Crystal record: Ba2Pd4Zn3Ga (P-4m2)

Ba2Pd4Zn3Ga was derived from Ba2Au4Zn3Ga (P-4m2) by replacing Au by Pd.

r2SCAN: meta-GGA DFT (VASP), gave the structure
MN12-SX: hybrid DFT (VASP), at the r2SCAN geometry
PBEsol: plane-wave DFT (VASP), relaxed for itself
SevenNet-0: machine-learned potential, relaxed for itself

Computing times, on virtual CPUs of a shared Intel Xeon server
Method | k-points | One run
r2SCAN (VASP) | 6×6×3 | not given
r2SCAN (GPAW) | 6×6×3 | 18 min on 8 CPUs
PBEsol (VASP) | 6×6×3 | not given
SCAN (VASP) | 6×6×3 | not given
mBEEF (VASP) | 6×6×3 | not given
MN12-SX (VASP) | 8×8×4 | not given
SevenNet-0 | n/a | under 1 s on 1 CPU
One run is the wall time to compute the 10-atom cell from scratch, at fixed geometry with those k-points, plus any analysis of its bands, orbitals and charges, which differs between methods. MN12-SX (VASP) takes its exact exchange from every second k-point along each axis.

MN12-SX tends to make a metal's bands too wide and its moments too large, so a GGA is often nearer to measurement. MN12-SX is a screened hybrid meta-GGA of the Minnesota family, fitted to molecules and solids. The density of states is a broadened average over interpolated bands, and can be 20% or more from the value at the Fermi level itself.

data_Ba2Pd4Zn3Ga
_symmetry_space_group_name_H-M 'P-4m2'
_symmetry_Int_Tables_number 115
_cell_length_a 4.52
_cell_length_b 4.52
_cell_length_c 10.333
_cell_angle_alpha 90
_cell_angle_beta 90
_cell_angle_gamma 90
loop_
_atom_site_label
_atom_site_fract_x
_atom_site_fract_y
_atom_site_fract_z
Zn1 0.5 0.5 0.5
Zn2 0.5 0 0.1221
Ga1 0 0 0.5
Ba1 0 0.5 0.242
Pd1 0 0 0
Pd2 0.5 0.5 0
Pd3 0.5 0 0.3813

Property | r2SCAN | MN12-SX | PBEsol | SevenNet-0
Formation energy (eV/atom) | −0.580 | n/a | −0.524 | −0.586
Volume per atom (Å³) | 21.11 | n/a | 20.39 | 21.85
Density of states at E_F (states/eV per atom) | 0.46 | 0.38 | 0.50 | n/a

It has no band gap in r2SCAN. It has none in MN12-SX either.

At 0 K, SevenNet-0 finds a vibration that is very soft or unstable.